Relaxed structures: AlN

Superlattices of AlN and GaN were built with (0001) interfaces. Each has n planes of Al and then n of Ga, and n was varied. Each stands free: its atoms and lattice relaxed, so the two kinds of layer share one in-plane lattice. The two pure crystals are given unstrained, in the same structure.

AlN (P63mc), relaxed in AM05 (VASP):
{"group": "P6_3mc", "cell": {"a": 3.114, "c": 4.981}, "sites": [["Al", "2b", "1/3", "2/3", 0.0014], ["N", "2b", "1/3", "2/3", 0.3836]]}

AlGaN2 (P3m1), 1 + 1 superlattice, relaxed in r2SCAN (our DFT code):
{"group": "P3m1", "cell": {"a": 3.143, "c": 5.093}, "sites": [["Al", "1c", "2/3", "1/3", 0.5023], ["Ga", "1b", "1/3", "2/3", 0.0043], ["N", "1b", "1/3", "2/3", 0.3894], ["N", "1c", "2/3", "1/3", 0.874]]}

AlGaN2 (P3m1), 1 + 1 superlattice, relaxed in AM05 (VASP):
{"group": "P3m1", "cell": {"a": 3.146, "c": 5.092}, "sites": [["Al", "1c", "2/3", "1/3", 0.502], ["Ga", "1b", "1/3", "2/3", 0.0042], ["N", "1b", "1/3", "2/3", 0.3888], ["N", "1c", "2/3", "1/3", 0.8749]]}

AlGaN2 (P3m1), 2 + 2 superlattice, relaxed in r2SCAN (our DFT code):
{"group": "P3m1", "cell": {"a": 3.144, "c": 10.178}, "sites": [["Al", "1b", "1/3", "2/3", 0.5045], ["Al", "1c", "2/3", "1/3", 0.748], ["Ga", "1b", "1/3", "2/3", 0.9988], ["Ga", "1c", "2/3", "1/3", 0.255], ["N", "1b", "1/3", "2/3", 0.191], ["N", "1b", "1/3", "2/3", 0.6906], ["N", "1c", "2/3", "1/3", 0.4479], ["N", "1c", "2/3", "1/3", 0.9341]]}

AlGaN2 (P3m1), 2 + 2 superlattice, relaxed in AM05 (VASP):
{"group": "P3m1", "cell": {"a": 3.146, "c": 10.176}, "sites": [["Al", "1b", "1/3", "2/3", 0.5042], ["Al", "1c", "2/3", "1/3", 0.7481], ["Ga", "1b", "1/3", "2/3", 0.9989], ["Ga", "1c", "2/3", "1/3", 0.2547], ["N", "1b", "1/3", "2/3", 0.1912], ["N", "1b", "1/3", "2/3", 0.6907], ["N", "1c", "2/3", "1/3", 0.4474], ["N", "1c", "2/3", "1/3", 0.9347]]}

AlGaN2 (P3m1), 3 + 3 superlattice, relaxed in r2SCAN (our DFT code):
{"group": "P3m1", "cell": {"a": 3.145, "c": 15.26}, "sites": [["Al", "1b", "1/3", "2/3", 0.6676], ["Al", "1c", "2/3", "1/3", 0.5051], ["Al", "1c", "2/3", "1/3", 0.8299], ["Ga", "1b", "1/3", "2/3", 0.3387], ["Ga", "1b", "1/3", "2/3", 0.9971], ["Ga", "1c", "2/3", "1/3", 0.1678], ["N", "1b", "1/3", "2/3", 0.1254], ["N", "1b", "1/3", "2/3", 0.4674], ["N", "1b", "1/3", "2/3", 0.7917], ["N", "1c", "2/3", "1/3", 0.2961], ["N", "1c", "2/3", "1/3", 0.6292], ["N", "1c", "2/3", "1/3", 0.954]]}

AlGaN2 (P3m1), 3 + 3 superlattice, relaxed in AM05 (VASP):
{"group": "P3m1", "cell": {"a": 3.147, "c": 15.258}, "sites": [["Al", "1b", "1/3", "2/3", 0.6675], ["Al", "1c", "2/3", "1/3", 0.5048], ["Al", "1c", "2/3", "1/3", 0.83], ["Ga", "1b", "1/3", "2/3", 0.3384], ["Ga", "1b", "1/3", "2/3", 0.9973], ["Ga", "1c", "2/3", "1/3", 0.1677], ["N", "1b", "1/3", "2/3", 0.1256], ["N", "1b", "1/3", "2/3", 0.467], ["N", "1b", "1/3", "2/3", 0.7919], ["N", "1c", "2/3", "1/3", 0.296], ["N", "1c", "2/3", "1/3", 0.6292], ["N", "1c", "2/3", "1/3", 0.9546]]}

AlGaN2 (P3m1), 4 + 4 superlattice, relaxed in r2SCAN (our DFT code):
{"group": "P3m1", "cell": {"a": 3.145, "c": 20.343}, "sites": [["Al", "1b", "1/3", "2/3", 0.5054], ["Al", "1b", "1/3", "2/3", 0.7491], ["Al", "1c", "2/3", "1/3", 0.6273], ["Al", "1c", "2/3", "1/3", 0.8709], ["Ga", "1b", "1/3", "2/3", 0.2523], ["Ga", "1b", "1/3", "2/3", 0.9963], ["Ga", "1c", "2/3", "1/3", 0.1243], ["Ga", "1c", "2/3", "1/3", 0.3805], ["N", "1b", "1/3", "2/3", 0.0925], ["N", "1b", "1/3", "2/3", 0.3486], ["N", "1b", "1/3", "2/3", 0.5985], ["N", "1b", "1/3", "2/3", 0.8422], ["N", "1c", "2/3", "1/3", 0.2206], ["N", "1c", "2/3", "1/3", 0.4771], ["N", "1c", "2/3", "1/3", 0.7204], ["N", "1c", "2/3", "1/3", 0.964]]}

AlGaN2 (P3m1), 4 + 4 superlattice, relaxed in AM05 (VASP):
{"group": "P3m1", "cell": {"a": 3.147, "c": 20.339}, "sites": [["Al", "1b", "1/3", "2/3", 0.505], ["Al", "1b", "1/3", "2/3", 0.7491], ["Al", "1c", "2/3", "1/3", 0.6271], ["Al", "1c", "2/3", "1/3", 0.8711], ["Ga", "1b", "1/3", "2/3", 0.2522], ["Ga", "1b", "1/3", "2/3", 0.9965], ["Ga", "1c", "2/3", "1/3", 0.1244], ["Ga", "1c", "2/3", "1/3", 0.3802], ["N", "1b", "1/3", "2/3", 0.0928], ["N", "1b", "1/3", "2/3", 0.3485], ["N", "1b", "1/3", "2/3", 0.5984], ["N", "1b", "1/3", "2/3", 0.8424], ["N", "1c", "2/3", "1/3", 0.2206], ["N", "1c", "2/3", "1/3", 0.4767], ["N", "1c", "2/3", "1/3", 0.7204], ["N", "1c", "2/3", "1/3", 0.9645]]}
